Crystal record: La2MgO2 (I4/mmm)

La2MgO2 was built from La2ZnO2 (I4/mmm) by replacing Zn by Mg.

r2SCAN: meta-GGA DFT (our DFT code), gave the structure
PBEsol: plane-wave DFT (our DFT code), relaxed for itself

Computing times, on virtual CPUs of a shared AMD EPYC server
Method | k-points | One run
r2SCAN (our DFT code) | 9×9×9 | 42 s on 1 CPU
PBEsol (our DFT code) | 9×9×9 | 29 s on 1 CPU
mBEEF (VASP) | 9×9×9 | not given
HSE06 (our DFT code) | 7×7×7 | 27 s on 4 CPUs
One run is the wall time to compute the 5-atom cell from scratch, at fixed geometry with those k-points, plus any analysis of its bands, orbitals and charges, which differs between methods.

The plasma energy is the unscreened one, from the bands' slopes on the Fermi surface, which was sampled on a fine grid of its own, and not on the k-mesh. It is not the plasmon's energy, which is shifted by transitions between bands. Among metals that have been measured, Drude fits to optical data mostly come within 10% of such values for simple and noble metals. They are up to about 40% lower for transition metals and their compounds, and lower still for strongly correlated ones. The mean over directions is a root mean square. The resistivity is only the part that phonons cause in a perfect, ordered crystal, by the Boltzmann equation with harmonic phonons and no thermal expansion. In tests, half of 74 compounds measured 1.1 to 2 times r2SCAN's value, or 1.2 to 2.1 times PBEsol's, in part from their defects. A quarter measured more, carbides often several times as much, and a few about a third less than was computed. Oxides are less sure: in IrO₂, both functionals give only about a quarter of a clean crystal's value. The mean over directions is the inverse of the mean conductivity, and is near a polycrystal's value.

The crystal is tetragonal (I4/mmm). Its primitive cell in fractional coordinates:
a, b, c = 4.192, 4.192, 7.566 Å; α, β, γ = 106.08°, 73.92°, 90°
O 0.75 0.75 0.5
O 0.25 0.25 0.5
Mg 0 0 0
La 0.3326 0.6674 0.3349
La 0.6674 0.3326 0.6651

Formation energy (eV/atom): r2SCAN gives −2.433, PBEsol gives −2.291
Volume per atom (Å³): r2SCAN gives 24.47, PBEsol gives 23.45
Resistivity from phonons at 300 K (mean over directions), in μΩ cm: PBEsol gives 98.4
Drude plasma energy (mean over directions), in eV: r2SCAN gives 3.18, PBEsol gives 3.23

It has no band gap in r2SCAN. It has none in HSE06 either.

At 0 K, r2SCAN finds an imaginary vibration in a supercell of 135 atoms, which may only come from too few k-points, though PBEsol finds no imaginary vibration in a supercell of 135 atoms.